Computed properties of CaMnO3 (I4/mcm)

The starting structure is that of SrTiO3 (I4/mcm), with Ti replaced by Mn and Sr replaced by Ca.

Structure relaxed by PBE in the program VASP.

Computing times, on virtual CPUs of a shared server
Method | k-points | One run
PBE (VASP) | 8×8×8 | 2.6 min on 6 CPUs
One run is the wall time to compute the 10-atom cell from scratch, at fixed geometry with those k-points, plus any analysis of its bands, orbitals and charges, which differs between methods.

A machine-learned potential finds that this structure, once disturbed, distorts and gains at least 23 meV per atom. The formation energy's elemental references include antiferromagnetic fcc Mn. Bulk CaMnO3 was computed with one antiparallel order, which can lower its symmetry. At its relaxed geometry under PBE, the parallel order ends about 80 meV per magnetic atom higher, and no other order was tried.

The crystal is tetragonal, I4/mcm (No. 140), with a = 5.253 Å, c = 7.636 Å. Its sites are O 8h (0.196, 0.304, 0), 4a (0, 0, 1/4); Ca 4b (0, 1/2, 1/4); Mn 4c (0, 0, 0). Ca has 8 O at 2.40 to 2.63 Å; Mn has 6 O at 1.90 to 1.91 Å.

Band gap (eV): PBE gives 0.56
Formation energy (eV/atom): PBE gives −2.302
Volume per atom (Å³): PBE gives 10.54

In PBE the gap is nearly direct; the valence edge is mainly Mn d and O p; the conduction edge is mainly Mn d.

A sample of this composition has been made, with a cell that fits Pnma (Sopracase et al., 2009).